Relaxed structures: LaNi2Si3

Biaxial strain was applied to LaNi2Si3 in the (0001) plane. Positive strain is tensile. Indices refer to the conventional cell of the ordered crystal (P6/mmm). The atoms and the rest of the lattice relaxed, so that the only stress is the imposed one.

LaNi2Si3 (P6/mmm), +0.8% biaxial strain in the (0001) plane, relaxed in PBEsol (GPAW):
{"group": "P6/mmm", "cell": {"a": 5.233, "c": 3.794}, "sites": [["La", "1a", 0, 0, 0], ["Ni", "2c", "1/3", "2/3", 0], ["Si", "3g", 0, 0.5, 0.5]]}

LaNi2Si3 (P6/mmm), +1.6% biaxial strain in the (0001) plane, relaxed in PBEsol (GPAW):
{"group": "P6/mmm", "cell": {"a": 5.274, "c": 3.773}, "sites": [["La", "1a", 0, 0, 0], ["Ni", "2c", "1/3", "2/3", 0], ["Si", "3g", 0, 0.5, 0.5]]}

LaNi2Si3 (P6/mmm), +2.4% biaxial strain in the (0001) plane, relaxed in PBEsol (GPAW):
{"group": "P6/mmm", "cell": {"a": 5.316, "c": 3.752}, "sites": [["La", "1a", 0, 0, 0], ["Ni", "2c", "1/3", "2/3", 0], ["Si", "3g", 0, 0.5, 0.5]]}

LaNi2Si3 (P6/mmm), +2.4% biaxial strain in the (0001) plane, other dimensions held, relaxed in PBEsol (GPAW):
{"group": "P6/mmm", "cell": {"a": 5.316, "c": 3.815}, "sites": [["La", "1a", 0, 0, 0], ["Ni", "2c", "1/3", "2/3", 0], ["Si", "3g", 0, 0.5, 0.5]]}
